Crystal record: VCu2 (Immm)

This crystal was built from VPt2 (Immm) by replacing Pt by Cu.

Method
PBEsol: plane-wave DFT (our DFT code), gave the structure
HSE06: hybrid DFT (our DFT code), relaxed for itself
PET-OMat-S: machine-learned potential, relaxed for itself

Computing times, on virtual CPUs of a shared AMD EPYC server
Method | k-points | One run
PBEsol (our DFT code) | 15×15×15 | 50 s on 1 CPU
r2SCAN (our DFT code) | 15×15×15 | 35 s on 1 CPU
HISS (our DFT code) | 12×12×12 | 24 s on 8 CPUs
HSE06 (our DFT code) | 12×12×12 | 30 s on 6 CPUs
RPA@PBEsol (VASP) | n/a | not given
PET-OMat-S | n/a | under 1 s on 1 CPU
PBEsol+DMFT (w2dynamics) | 16×16×16 | not given
One run is the wall time to compute the 3-atom cell from scratch, at fixed geometry with those k-points, plus any analysis of its bands, orbitals and charges, which differs between methods. The RPA's time for a cell covers about twenty starts of its program, on the primitive cell and several k-meshes, which count as one run. DMFT's k-points and times are for primitive cells, which can have fewer atoms, and one run covers its bands and all the iterations of its loop.

HSE06 tends to make a metal's bands too wide and its moments too large, so a GGA is often nearer to measurement. The density of states is a broadened average over interpolated bands, and can be 20% or more from the value at the Fermi level itself.

Structure
The crystal is orthorhombic (Immm). Its primitive cell in JSON:
{"lattice_angstrom": [[-2.4411, 0.0, 0.0], [0.0, 3.8523, 0.0], [1.2205, -1.9262, -3.7662]], "species": ["V", "Cu", "Cu"], "fractional": [[0.0, 0.0, 0.0], [0.6678, 0.6678, 0.3356], [0.3322, 0.3322, 0.6644]]}

Properties
Property | Method and value
Formation energy (eV/atom) | PBEsol gives 0.109, HSE06 gives 0.200, PET-OMat-S gives 0.118
Volume per atom (Å³) | PBEsol gives 11.81, HSE06 gives 12.13, PET-OMat-S gives 12.24
Bulk modulus (GPa) | PBEsol gives 187, PET-OMat-S gives 160
Density of states at E_F (states/eV per atom) | PBEsol gives 0.69, HSE06 gives 0.26
Shear modulus (GPa) | PBEsol gives 50, PET-OMat-S gives 56
Debye temperature from elasticity (K) | PBEsol gives 361, PET-OMat-S gives 382

It has no band gap in PBEsol, and the states at the Fermi level are mainly V d. It has none in HISS or HSE06 either. Dynamical mean-field theory (PBEsol+DMFT in w2dynamics; U = 4.9 eV and J = 0.64 eV on V d) describes the paramagnet at 600 K. Such results depend on U and J. The paramagnet is a Fermi liquid. It has a mass enhancement of 1.5 and no large unscreened d moment.

Stability
At 0 K, PBEsol finds no imaginary vibration at the zone centre. In PBEsol it is unstable against its elements. The RPA's numerical error is about 5 meV per atom in a crystal with a clear gap and 15 in one without (40 in a magnetic metal), or at times three times that, so it doesn't resolve smaller differences. In RPA@PBEsol (VASP), at the PBEsol geometry and so with some strain energy, this crystal's formation energy from the elements is 0.121 eV/atom.